Tetragonal K2BaSrZr4O12 from first principles

K2BaSrZr4O12 was derived from KBaTi2O6 (Pmm2; itself made from KTiO3 by substitution) by replacing Ti by Zr, then replacing 50% of the Ba by Sr in an ordered pattern.

Structure relaxed by LDA in the program VASP. Relaxed separately: the machine-learned potential SevenNet-l3i5.

Computing times, on virtual CPUs of a shared server
Method | k-points | One run
LDA (VASP) | 6×6×4 | 4.2 min on 8 CPUs
r2SCAN (VASP) | 6×6×4 | 6.5 min on 16 CPUs
SevenNet-l3i5 | n/a | 1.4 s on 1 CPU
One run is the wall time to compute the 20-atom cell from scratch, at fixed geometry with those k-points, plus any analysis of its bands, orbitals and charges, which differs between methods.

The density of states is a broadened average over interpolated bands, and can be 20% or more from the value at the Fermi level itself. The orbitals' densities at the program's own Fermi level add up to more than the LDA density of states. Two such values in three are over 10% too low, and some by half. The k-mesh alone can make changes of about 3% in the density of states, so its trend here is hardly resolved.

{"space_group": "P4/mmm (No. 123)", "abc_angstrom": [5.829, 5.829, 8.295], "angles": [90, 90, 90], "sites": [["O", "8r", 0.2473, 0.2473, 0.2315], ["O", "2f", 0, 0.5, 0], ["O", "2e", 0, 0.5, 0.5], ["K", "1b", 0, 0, 0.5], ["K", "1d", 0.5, 0.5, 0.5], ["Zr", "4i", 0, 0.5, 0.2541], ["Sr", "1a", 0, 0, 0], ["Ba", "1c", 0.5, 0.5, 0]]}

Formation energy (eV/atom): LDA gives −3.255, SevenNet-l3i5 gives −2.821
Volume per atom (Å³): LDA gives 14.09, SevenNet-l3i5 gives 15.11
Bulk modulus (GPa): SevenNet-l3i5 gives 141
Density of states within 0.4 eV of E_F (states/eV per atom): LDA gives 0.44

It has no band gap in LDA, and the states at the Fermi level are mainly O p.

At 0 K, SevenNet-l3i5 finds it unstable, with imaginary vibration at the zone centre (down to 45i cm⁻¹).